Relaxed structures: TiAu

A uniaxial stress strained TiAu along [010]. Positive strain is tensile. The atoms and the rest of the lattice relaxed, so that the only stress is the imposed one.

TiAu (Pmma), -1.5% uniaxial strain along [010], spin-polarized, relaxed in r2SCAN (VASP):
{"group": "Pmma", "cell": {"a": 4.617, "b": 2.939, "c": 4.959}, "sites": [["Au", "2f", 0.25, 0.5, 0.3251], ["Ti", "2e", 0.25, 0, 0.821]]}

TiAu (Pmma), -1.5% uniaxial strain along [010], spin-polarized, relaxed in PBEsol (VASP):
{"group": "Pmma", "cell": {"a": 4.607, "b": 2.845, "c": 4.933}, "sites": [["Au", "2f", 0.25, 0.5, 0.3216], ["Ti", "2e", 0.25, 0, 0.8162]]}

TiAu (Pmma), -0.75% uniaxial strain along [010], spin-polarized, relaxed in r2SCAN (VASP):
{"group": "Pmma", "cell": {"a": 4.611, "b": 2.961, "c": 4.94}, "sites": [["Au", "2f", 0.25, 0.5, 0.3244], ["Ti", "2e", 0.25, 0, 0.8201]]}

TiAu (Pmma), -0.75% uniaxial strain along [010], spin-polarized, relaxed in PBEsol (VASP):
{"group": "Pmma", "cell": {"a": 4.596, "b": 2.867, "c": 4.917}, "sites": [["Au", "2f", 0.25, 0.5, 0.321], ["Ti", "2e", 0.25, 0, 0.8152]]}

TiAu (Pmma), +0.75% uniaxial strain along [010], spin-polarized, relaxed in r2SCAN (VASP):
{"group": "Pmma", "cell": {"a": 4.599, "b": 3.006, "c": 4.906}, "sites": [["Au", "2f", 0.25, 0.5, 0.3228], ["Ti", "2e", 0.25, 0, 0.8183]]}

TiAu (Pmma), +0.75% uniaxial strain along [010], spin-polarized, relaxed in PBEsol (VASP):
{"group": "Pmma", "cell": {"a": 4.576, "b": 2.91, "c": 4.888}, "sites": [["Au", "2f", 0.25, 0.5, 0.32], ["Ti", "2e", 0.25, 0, 0.8136]]}

TiAu (Pmma), +1.5% uniaxial strain along [010], spin-polarized, relaxed in r2SCAN (VASP):
{"group": "Pmma", "cell": {"a": 4.592, "b": 3.028, "c": 4.888}, "sites": [["Au", "2f", 0.25, 0.5, 0.3219], ["Ti", "2e", 0.25, 0, 0.8171]]}

TiAu (Pmma), +1.5% uniaxial strain along [010], spin-polarized, relaxed in PBEsol (VASP):
{"group": "Pmma", "cell": {"a": 4.566, "b": 2.932, "c": 4.874}, "sites": [["Au", "2f", 0.25, 0.5, 0.3196], ["Ti", "2e", 0.25, 0, 0.8129]]}

TiAu (Pmma), +1.5% uniaxial strain along [010], other dimensions held, spin-polarized, relaxed in r2SCAN (VASP):
{"group": "Pmma", "cell": {"a": 4.605, "b": 3.028, "c": 4.923}, "sites": [["Au", "2f", 0.25, 0.5, 0.3225], ["Ti", "2e", 0.25, 0, 0.8179]]}

TiAu (Pmma), +1.5% uniaxial strain along [010], other dimensions held, spin-polarized, relaxed in PBEsol (VASP):
{"group": "Pmma", "cell": {"a": 4.586, "b": 2.932, "c": 4.902}, "sites": [["Au", "2f", 0.25, 0.5, 0.3198], ["Ti", "2e", 0.25, 0, 0.8127]]}
